Relaxed structures: Ca4IrO6

In Ca4IrO6, one Ir atom in 4 was replaced by V, Mn or Ag. All runs used one cell of 44 atoms, in which the atoms and the lattice relaxed.

V substituting for Ir in Ca4IrO6 (R-3c), 1 in 4, spin-polarized, relaxed in r2SCAN:
{"group": "R-3", "cell": {"a": 9.278, "c": 22.318}, "sites": [["Ca", "6c", 0, 0, 0.1267], ["Ca", "6c", 0, 0, 0.375], ["Ca", "18f", 0.0027, 0.6376, 0.8745], ["Ca", "18f", 0.0028, 0.6387, 0.3751], ["Ir", "3b", 0, 0, 0.5], ["Ir", "6c", 0, 0, 0.2501], ["O", "18f", 0.0254, 0.1774, 0.0495], ["O", "18f", 0.0265, 0.8344, 0.3026], ["O", "18f", 0.0277, 0.8355, 0.8027], ["O", "18f", 0.0411, 0.1964, 0.5525], ["V", "3a", 0, 0, 0]]}

V substituting for Ir in Ca4IrO6 (R-3c), 1 in 4, spin-polarized, relaxed in PBEsol:
{"group": "R-3", "cell": {"a": 9.22, "c": 22.197}, "sites": [["Ca", "6c", 0, 0, 0.1265], ["Ca", "6c", 0, 0, 0.375], ["Ca", "18f", 0.0019, 0.6377, 0.8746], ["Ca", "18f", 0.0023, 0.6389, 0.3751], ["Ir", "3b", 0, 0, 0.5], ["Ir", "6c", 0, 0, 0.25], ["O", "18f", 0.025, 0.1784, 0.0497], ["O", "18f", 0.0269, 0.8346, 0.3026], ["O", "18f", 0.0281, 0.8357, 0.8026], ["O", "18f", 0.0402, 0.1965, 0.5526], ["V", "3a", 0, 0, 0]]}

V substituting for Ir in Ca4IrO6 (R-3c), 1 in 4, spin-polarized, relaxed in r2SCAN+rVV10:
{"group": "R-3", "cell": {"a": 9.236, "c": 22.265}, "sites": [["Ca", "6c", 0, 0, 0.1267], ["Ca", "6c", 0, 0, 0.375], ["Ca", "18f", 0.0025, 0.637, 0.8746], ["Ca", "18f", 0.0028, 0.6381, 0.3752], ["Ir", "3b", 0, 0, 0.5], ["Ir", "6c", 0, 0, 0.25], ["O", "18f", 0.0254, 0.178, 0.0495], ["O", "18f", 0.0265, 0.8339, 0.3027], ["O", "18f", 0.0279, 0.8352, 0.8027], ["O", "18f", 0.0404, 0.1966, 0.5526], ["V", "3a", 0, 0, 0]]}

Mn substituting for Ir in Ca4IrO6 (R-3c), 1 in 4, spin-polarized, relaxed in r2SCAN:
{"group": "R-3", "cell": {"a": 9.28, "c": 22.264}, "sites": [["Ca", "6c", 0, 0, 0.1251], ["Ca", "6c", 0, 0, 0.3749], ["Ca", "18f", 0.001, 0.639, 0.8754], ["Ca", "18f", 0.0046, 0.3662, 0.6253], ["Ir", "3b", 0, 0, 0.5], ["Ir", "6c", 0, 0, 0.2499], ["Mn", "3a", 0, 0, 0], ["O", "18f", 0.0245, 0.1801, 0.0501], ["O", "18f", 0.0305, 0.8387, 0.302], ["O", "18f", 0.0306, 0.8384, 0.8021], ["O", "18f", 0.0378, 0.1951, 0.5522]]}

Mn substituting for Ir in Ca4IrO6 (R-3c), 1 in 4, spin-polarized, relaxed in PBEsol:
{"group": "R-3", "cell": {"a": 9.22, "c": 22.153}, "sites": [["Ca", "6c", 0, 0, 0.1249], ["Ca", "6c", 0, 0, 0.3748], ["Ca", "18f", 0.0012, 0.6392, 0.8754], ["Ca", "18f", 0.0048, 0.3662, 0.6253], ["Ir", "3b", 0, 0, 0.5], ["Ir", "6c", 0, 0, 0.2498], ["Mn", "3a", 0, 0, 0], ["O", "18f", 0.0247, 0.1807, 0.0501], ["O", "18f", 0.0301, 0.838, 0.3021], ["O", "18f", 0.0302, 0.8378, 0.8022], ["O", "18f", 0.0375, 0.1951, 0.5522]]}

Mn substituting for Ir in Ca4IrO6 (R-3c), 1 in 4, spin-polarized, relaxed in r2SCAN+rVV10:
{"group": "R-3", "cell": {"a": 9.238, "c": 22.213}, "sites": [["Ca", "6c", 0, 0, 0.1251], ["Ca", "6c", 0, 0, 0.3749], ["Ca", "18f", 0.0007, 0.6383, 0.8755], ["Ca", "18f", 0.0044, 0.3667, 0.6253], ["Ir", "3b", 0, 0, 0.5], ["Ir", "6c", 0, 0, 0.2499], ["Mn", "3a", 0, 0, 0], ["O", "18f", 0.0247, 0.1806, 0.0501], ["O", "18f", 0.0304, 0.8381, 0.3021], ["O", "18f", 0.0305, 0.8379, 0.8022], ["O", "18f", 0.037, 0.1953, 0.5523]]}

Ag substituting for Ir in Ca4IrO6 (R-3c), 1 in 4, spin-polarized, relaxed in r2SCAN:
{"group": "R-3", "cell": {"a": 9.392, "c": 22.294}, "sites": [["Ag", "3a", 0, 0, 0], ["Ca", "6c", 0, 0, 0.1234], ["Ca", "6c", 0, 0, 0.3752], ["Ca", "18f", 0.0011, 0.3614, 0.6263], ["Ca", "18f", 0.0012, 0.3619, 0.1254], ["Ir", "3b", 0, 0, 0.5], ["Ir", "6c", 0, 0, 0.2499], ["O", "18f", 0.0057, 0.1782, 0.5514], ["O", "18f", 0.0333, 0.8437, 0.3016], ["O", "18f", 0.0383, 0.8471, 0.8013], ["O", "18f", 0.0496, 0.2108, 0.0564]]}
